Relaxed structures: CdTe

In CdTe, every Cd atom was replaced by Be, Mg or Zn. Each began in the structure of CdTe, and the atoms and the lattice relaxed within its symmetry.

CdTe (F-43m), relaxed in LDA+U (VASP):
{"group": "F-43m", "cell": {"a": 6.423}, "sites": [["Cd", "4a", 0, 0, 0], ["Te", "4d", 0.25, 0.25, 0.75]]}

CdTe (F-43m), relaxed in rev-vdW-DF2 (CP2K):
{"group": "F-43m", "cell": {"a": 6.616}, "sites": [["Cd", "4a", 0, 0, 0], ["Te", "4d", 0.25, 0.25, 0.75]]}

BeTe (F-43m), relaxed in PBE (Quantum ESPRESSO):
{"group": "F-43m", "cell": {"a": 5.669}, "sites": [["Be", "4a", 0, 0, 0], ["Te", "4c", 0.25, 0.25, 0.25]]}

MgTe (F-43m), relaxed in PBE (Quantum ESPRESSO):
{"group": "F-43m", "cell": {"a": 6.507}, "sites": [["Mg", "4a", 0, 0, 0], ["Te", "4d", 0.25, 0.25, 0.75]]}

ZnTe (F-43m), relaxed in PBE (Quantum ESPRESSO):
{"group": "F-43m", "cell": {"a": 6.177}, "sites": [["Te", "4d", 0.25, 0.25, 0.75], ["Zn", "4a", 0, 0, 0]]}

ZnTe (F-43m), relaxed in rev-vdW-DF2 (CP2K):
{"group": "F-43m", "cell": {"a": 6.182}, "sites": [["Te", "4c", 0.25, 0.25, 0.25], ["Zn", "4a", 0, 0, 0]]}
